HfNiPb5 (P4/mmm)

This crystal was modelled from HfNiGa5 (P4/mmm) by replacing Ga by Pb.

Method
The geometry is from PBE (GPAW, 600 eV cutoff) under symmetry constraints. Values from the machine-learned potential MACE-MPA-0 and PBEsol (VASP) follow a separate relaxation.

Computing times, on virtual CPUs of a shared server
Method | k-points | One run
PBE (GPAW) | 8×8×5 | 81 s on 8 CPUs
PBEsol (VASP) | 8×8×5 | not given
TPSS (VASP) | 8×8×5 | not given
MACE-MPA-0 | n/a | under 1 s on 1 CPU
One run is the wall time to compute the 7-atom cell from scratch, at fixed geometry with those k-points, plus any analysis of its bands, orbitals and charges, which differs between methods.

A machine-learned potential finds that this structure, once disturbed, distorts and gains at least 121 meV per atom. The density of states is a broadened average over interpolated bands, and can be 20% or more from the value at the Fermi level itself. The properties listed below are for a state with no moment on Ni.

Structure
The crystal is tetragonal, P4/mmm (No. 123), with a = 4.704 Å, c = 8.262 Å. Its sites are Ni 1b (0, 0, 1/2); Pb 4i (0, 1/2, 0.299), 1c (1/2, 1/2, 0); Hf 1a (0, 0, 0).

Properties
Formation energy (eV/atom): PBE gives 0.230, MACE-MPA-0 gives 0.253, PBEsol gives 0.223
Volume per atom (Å³): PBE gives 26.12, MACE-MPA-0 gives 26.07, PBEsol gives 24.82
Density of states at E_F (states/eV per atom): PBE gives 0.66, PBEsol gives 0.63

It has no band gap in PBE.

Stability
At 0 K, MACE-MPA-0 finds it unstable, with imaginary vibration at the zone centre (down to 43i cm⁻¹). In PBE it is unstable against its elements.